Relaxed structures: AgCuNiSn

Superlattices of AgCuNiSn and AgCuPdSn were built with (100) interfaces. Each has n planes of Ni and then n of Pd, and n was varied. Indices refer to the conventional cell of the ordered crystal (Pm). Each stands free: its atoms and lattice relaxed, so the two kinds of layer share one in-plane lattice. The two pure crystals are given unstrained, in the same structure.

AgCuNiSn (Pm), relaxed in PBE (CP2K):
{"group": "Pm", "cell": {"a": 5.152, "b": 4.441, "c": 5.612, "beta": 90.75}, "sites": [["Ag", "1b", 0.1365, 0.5, 0.2523], ["Ag", "1b", 0.1511, 0.5, 0.7489], ["Cu", "1a", 0.842, 0, 0.7474], ["Cu", "1b", 0.6939, 0.5, 0.9908], ["Ni", "1a", 0.344, 0, 0.5005], ["Ni", "1a", 0.8181, 0, 0.258], ["Sn", "1a", 0.3666, 0, 0.0104], ["Sn", "1b", 0.6478, 0.5, 0.4917]]}

Ag2Cu2NiPdSn2 (Pm), 1 + 1 superlattice, relaxed in PBE (CP2K):
{"group": "Pm", "cell": {"a": 5.157, "b": 4.556, "c": 5.643, "beta": 91.36}, "sites": [["Ag", "1b", 0.8395, 0.5, 0.2563], ["Ag", "1b", 0.8617, 0.5, 0.7533], ["Cu", "1a", 0.1582, 0, 0.7377], ["Cu", "1b", 0.3161, 0.5, 0.9978], ["Ni", "1a", 0.6576, 0, 0.5087], ["Pd", "1a", 0.1699, 0, 0.2437], ["Sn", "1a", 0.6437, 0, 0.999], ["Sn", "1b", 0.3535, 0.5, 0.5037]]}

Ag2Cu2NiPdSn2 (Pm), 2 + 2 superlattice, relaxed in PBEsol (our DFT code):
{"group": "Pm", "cell": {"a": 5.531, "b": 4.462, "c": 9.94, "beta": 90.66}, "sites": [["Ag", "1b", 0.2527, 0.5, 0.9233], ["Ag", "1b", 0.2533, 0.5, 0.4222], ["Ag", "1b", 0.751, 0.5, 0.9253], ["Ag", "1b", 0.7619, 0.5, 0.4317], ["Cu", "1a", 0.7415, 0, 0.0748], ["Cu", "1a", 0.744, 0, 0.5878], ["Cu", "1b", 0.993, 0.5, 0.667], ["Cu", "1b", 0.9976, 0.5, 0.1564], ["Ni", "1a", 0.2408, 0, 0.0805], ["Ni", "1a", 0.506, 0, 0.832], ["Pd", "1a", 0.241, 0, 0.5898], ["Pd", "1a", 0.5121, 0, 0.3247], ["Sn", "1a", 0.0037, 0, 0.8299], ["Sn", "1a", 0.0087, 0, 0.3124], ["Sn", "1b", 0.4936, 0.5, 0.1668], ["Sn", "1b", 0.4992, 0.5, 0.6754]]}

Ag2Cu2NiPdSn2 (Pm), 2 + 2 superlattice, relaxed in PBE (CP2K):
{"group": "Pm", "cell": {"a": 5.682, "b": 4.551, "c": 10.277, "beta": 91.19}, "sites": [["Ag", "1b", 0.2548, 0.5, 0.4238], ["Ag", "1b", 0.2549, 0.5, 0.9247], ["Ag", "1b", 0.7511, 0.5, 0.9263], ["Ag", "1b", 0.763, 0.5, 0.4334], ["Cu", "1a", 0.7355, 0, 0.0732], ["Cu", "1a", 0.7419, 0, 0.5867], ["Cu", "1b", 0.0013, 0.5, 0.1521], ["Cu", "1b", 0.9941, 0.5, 0.6643], ["Ni", "1a", 0.2407, 0, 0.0793], ["Ni", "1a", 0.5038, 0, 0.8343], ["Pd", "1a", 0.2392, 0, 0.5904], ["Pd", "1a", 0.5123, 0, 0.3276], ["Sn", "1a", 0.0031, 0, 0.8287], ["Sn", "1a", 0.0089, 0, 0.309], ["Sn", "1b", 0.4959, 0.5, 0.169], ["Sn", "1b", 0.4996, 0.5, 0.677]]}

Ag2Cu2NiPdSn2 (Pm), 3 + 3 superlattice, relaxed in PBEsol (our DFT code):
{"group": "Pm", "cell": {"a": 5.516, "b": 4.463, "c": 14.947, "beta": 91.32}, "sites": [["Ag", "1b", 0.2515, 0.5, 0.6149], ["Ag", "1b", 0.2529, 0.5, 0.9517], ["Ag", "1b", 0.2655, 0.5, 0.2755], ["Ag", "1b", 0.75, 0.5, 0.9519], ["Ag", "1b", 0.7597, 0.5, 0.6255], ["Ag", "1b", 0.765, 0.5, 0.2818], ["Cu", "1a", 0.7332, 0, 0.7291], ["Cu", "1a", 0.7372, 0, 0.0524], ["Cu", "1a", 0.7403, 0, 0.3802], ["Cu", "1b", 0.0029, 0.5, 0.1046], ["Cu", "1b", 0.9876, 0.5, 0.7817], ["Cu", "1b", 0.9986, 0.5, 0.4391], ["Ni", "1a", 0.2503, 0, 0.0577], ["Ni", "1a", 0.5023, 0, 0.8891], ["Ni", "1a", 0.5161, 0, 0.2113], ["Pd", "1a", 0.229, 0, 0.7279], ["Pd", "1a", 0.238, 0, 0.3838], ["Pd", "1a", 0.5096, 0, 0.5537], ["Sn", "1a", 0.0009, 0, 0.5454], ["Sn", "1a", 0.0019, 0, 0.8898], ["Sn", "1a", 0.0102, 0, 0.2082], ["Sn", "1b", 0.4908, 0.5, 0.7855], ["Sn", "1b", 0.501, 0.5, 0.1138], ["Sn", "1b", 0.5052, 0.5, 0.4455]]}

Ag2Cu2NiPdSn2 (Pm), 3 + 3 superlattice, relaxed in PBE (CP2K):
{"group": "Pm", "cell": {"a": 5.666, "b": 4.551, "c": 15.457, "beta": 91.94}, "sites": [["Ag", "1b", 0.2514, 0.5, 0.616], ["Ag", "1b", 0.2538, 0.5, 0.9529], ["Ag", "1b", 0.2715, 0.5, 0.2766], ["Ag", "1b", 0.7494, 0.5, 0.9525], ["Ag", "1b", 0.7594, 0.5, 0.6269], ["Ag", "1b", 0.7693, 0.5, 0.282], ["Cu", "1a", 0.7277, 0, 0.7288], ["Cu", "1a", 0.7336, 0, 0.0513], ["Cu", "1a", 0.7366, 0, 0.3777], ["Cu", "1b", 0.0022, 0.5, 0.4363], ["Cu", "1b", 0.0058, 0.5, 0.1025], ["Cu", "1b", 0.9857, 0.5, 0.7805], ["Ni", "1a", 0.2516, 0, 0.0579], ["Ni", "1a", 0.4999, 0, 0.8902], ["Ni", "1a", 0.519, 0, 0.2116], ["Pd", "1a", 0.2237, 0, 0.7282], ["Pd", "1a", 0.237, 0, 0.3837], ["Pd", "1a", 0.5082, 0, 0.5562], ["Sn", "1a", 0.0007, 0, 0.8892], ["Sn", "1a", 0.014, 0, 0.2068], ["Sn", "1a", 0.9994, 0, 0.5433], ["Sn", "1b", 0.4883, 0.5, 0.7867], ["Sn", "1b", 0.5034, 0.5, 0.1148], ["Sn", "1b", 0.5084, 0.5, 0.4472]]}

AgCuPdSn (Pm), relaxed in PBEsol (our DFT code):
{"group": "Pm", "cell": {"a": 5.027, "b": 4.51, "c": 5.598, "beta": 91.58}, "sites": [["Ag", "1b", 0.1358, 0.5, 0.2365], ["Ag", "1b", 0.1643, 0.5, 0.7448], ["Cu", "1a", 0.8356, 0, 0.261], ["Cu", "1b", 0.6706, 0.5, 0.0043], ["Pd", "1a", 0.3394, 0, 0.4879], ["Pd", "1a", 0.8346, 0, 0.7686], ["Sn", "1a", 0.3564, 0, 0.9972], ["Sn", "1b", 0.6632, 0.5, 0.4998]]}

AgCuPdSn (Pm), relaxed in PBE (CP2K):
{"group": "Pm", "cell": {"a": 5.188, "b": 4.614, "c": 5.734, "beta": 91.65}, "sites": [["Ag", "1b", 0.1344, 0.5, 0.2381], ["Ag", "1b", 0.16, 0.5, 0.745], ["Cu", "1a", 0.8385, 0, 0.2626], ["Cu", "1b", 0.6782, 0.5, 0.0024], ["Pd", "1a", 0.3355, 0, 0.4887], ["Pd", "1a", 0.8347, 0, 0.7676], ["Sn", "1a", 0.3597, 0, 0.9966], ["Sn", "1b", 0.659, 0.5, 0.4991]]}
